Relaxed structures: GaAlN2

The amount of Sn in GaAlN2 was varied, by putting it in place of one Ga atom (site 2 of 4) in cells of 48 and 16 atoms. In each cell the atoms and the lattice relaxed.

GaAlN2 (R3m), relaxed in r2SCAN:
{"group": "R3m", "cell": {"a": 3.135, "c": 61.452}, "sites": [["Al", "3a", 0, 0, 0.1256], ["Al", "3a", 0, 0, 0.2497], ["Al", "3a", 0, 0, 0.4998], ["Al", "3a", 0, 0, 0.9997], ["Ga", "3a", 0, 0, 0.3748], ["Ga", "3a", 0, 0, 0.6249], ["Ga", "3a", 0, 0, 0.7506], ["Ga", "3a", 0, 0, 0.8749], ["N", "3a", 0, 0, 0.0304], ["N", "3a", 0, 0, 0.1565], ["N", "3a", 0, 0, 0.2804], ["N", "3a", 0, 0, 0.4064], ["N", "3a", 0, 0, 0.5304], ["N", "3a", 0, 0, 0.6567], ["N", "3a", 0, 0, 0.7825], ["N", "3a", 0, 0, 0.9067]]}

GaAlN2 (R3m), relaxed in PBEsol:
{"group": "R3m", "cell": {"a": 3.139, "c": 61.489}, "sites": [["Al", "3a", 0, 0, 0.1256], ["Al", "3a", 0, 0, 0.2497], ["Al", "3a", 0, 0, 0.4998], ["Al", "3a", 0, 0, 0.9997], ["Ga", "3a", 0, 0, 0.3748], ["Ga", "3a", 0, 0, 0.6249], ["Ga", "3a", 0, 0, 0.7506], ["Ga", "3a", 0, 0, 0.8749], ["N", "3a", 0, 0, 0.0304], ["N", "3a", 0, 0, 0.1565], ["N", "3a", 0, 0, 0.2804], ["N", "3a", 0, 0, 0.4064], ["N", "3a", 0, 0, 0.5305], ["N", "3a", 0, 0, 0.6567], ["N", "3a", 0, 0, 0.7825], ["N", "3a", 0, 0, 0.9067]]}

Sn substituting for Ga (site 2 of 4) in GaAlN2 (R3m), 8.33% Sn, spin-polarized, relaxed in r2SCAN:
48
Lattice="0.0004 5.4591 0.0001 4.7283 2.7299 0.0002 -1.5767 -0.9103 -20.6334" pbc="T T T"
N 1.577 0.91 -20.049
N -0.003 3.64 -20.049
N 3.151 3.637 -20.049
Ga 1.578 0.911 -18.093
Ga -0.006 3.641 -18.093
Ga 3.15 3.634 -18.093
N 0.006 0.004 -17.41
N 1.566 2.733 -17.41
N 3.151 5.449 -17.41
Al 0.021 0.012 -15.531
Al 1.551 2.742 -15.531
Al 3.151 5.432 -15.531
N 3.15 1.819 -15.016
N -0.002 1.819 -14.883
N 1.575 4.548 -14.883
Ga 0 1.819 -12.905
Sn 3.153 1.821 -12.905
Ga 1.576 4.55 -12.905
N 1.489 0.86 -12.128
N 0.089 3.588 -12.127
N 3.152 3.742 -12.127
Al 1.561 0.901 -10.222
Al 0.017 3.631 -10.222
Al 3.153 3.659 -10.221
N -0.009 -0.005 -9.631
N 1.587 2.724 -9.63
N 3.153 5.472 -9.63
Al -0.002 -0.001 -7.725
Al 1.58 2.728 -7.724
Al 3.153 5.463 -7.724
N 0.001 1.82 -7.139
N 3.153 1.82 -7.131
N 1.577 4.55 -7.139
Ga 0.001 1.82 -5.175
Ga 3.153 1.82 -5.171
Ga 1.577 4.55 -5.175
N 1.576 0.91 -4.512
N 0.002 3.639 -4.512
N 3.153 3.641 -4.512
Ga 1.575 0.91 -2.566
Ga 0 3.639 -2.566
Ga 3.151 3.64 -2.566
N -0.001 0 -1.895
N 1.576 2.729 -1.892
N 3.152 5.459 -1.892
Al -0.001 0 -0.01
Al 1.576 2.729 -0.006
Al 3.152 5.459 -0.006

Sn substituting for Ga (site 2 of 4) in GaAlN2 (R3m), 8.33% Sn, spin-polarized, relaxed in PBEsol:
48
Lattice="-0.0003 5.4617 -0.0002 4.7296 2.7306 -0.0004 -1.5754 -0.9095 -20.6498" pbc="T T T"
N 1.579 0.912 -20.064
N -0.001 3.643 -20.064
N 3.154 3.64 -20.064
Ga 1.581 0.913 -18.109
Ga -0.004 3.644 -18.109
Ga 3.153 3.636 -18.109
N 0.007 0.004 -17.423
N 1.569 2.735 -17.424
N 3.153 5.453 -17.424
Al 0.023 0.013 -15.542
Al 1.553 2.744 -15.542
Al 3.153 5.435 -15.542
N 3.153 1.82 -15.018
N 0 1.821 -14.892
N 1.576 4.551 -14.892
Ga 0.001 1.821 -12.918
Sn 3.154 1.821 -12.908
Ga 1.577 4.552 -12.918
N 1.486 0.858 -12.138
N 0.093 3.589 -12.137
N 3.154 3.747 -12.137
Al 1.563 0.902 -10.229
Al 0.017 3.633 -10.229
Al 3.154 3.659 -10.229
N -0.008 -0.005 -9.642
N 1.587 2.726 -9.642
N 3.154 5.474 -9.642
Al -0.002 -0.001 -7.734
Al 1.581 2.73 -7.734
Al 3.154 5.466 -7.734
N 0.001 1.821 -7.147
N 3.154 1.821 -7.139
N 1.577 4.552 -7.147
Ga 0.001 1.821 -5.18
Ga 3.154 1.821 -5.176
Ga 1.577 4.552 -5.18
N 1.577 0.91 -4.515
N 0.002 3.641 -4.515
N 3.154 3.642 -4.515
Ga 1.576 0.91 -2.568
Ga 0 3.64 -2.568
Ga 3.152 3.641 -2.568
N -0.001 0 -1.899
N 1.576 2.73 -1.896
N 3.152 5.461 -1.896
Al 0 0 -0.012
Al 1.576 2.731 -0.008
Al 3.153 5.461 -0.008

Sn substituting for Ga (site 2 of 4) in GaAlN2 (R3m), 25% Sn, spin-polarized, relaxed in r2SCAN:
16
Lattice="1.579 2.735 0 -1.579 2.735 0 0 -1.8233 21.1399" pbc="T T T"
N 0 1.823 0.509
Ga 0 1.823 2.473
N 0 3.647 3.143
Al 0 3.647 5.035
N 0 0 5.578
Sn 0 0 7.868
N 0 1.823 8.972
Al 0 1.823 10.855
N 0 3.647 11.451
Al 0 3.647 13.353
N 0 0 13.941
Ga 0 0 15.906
N 0 1.823 16.563
Ga 0 1.823 18.513
N 0 3.647 19.177
Al 0 3.647 21.066

Sn substituting for Ga (site 2 of 4) in GaAlN2 (R3m), 25% Sn, spin-polarized, relaxed in PBEsol:
16
Lattice="1.5811 2.7386 0 -1.5811 2.7386 0 0 -1.8257 21.1553" pbc="T T T"
N 0 1.826 0.508
Ga 0 1.826 2.472
N 0 3.651 3.139
Al 0 3.651 5.034
N 0 0 5.592
Sn 0 0 7.877
N 0 1.826 8.973
Al 0 1.826 10.868
N 0 3.651 11.46
Al 0 3.651 13.367
N 0 0 13.955
Ga 0 0 15.921
N 0 1.826 16.575
Ga 0 1.826 18.526
N 0 3.651 19.186
Al 0 3.651 21.081
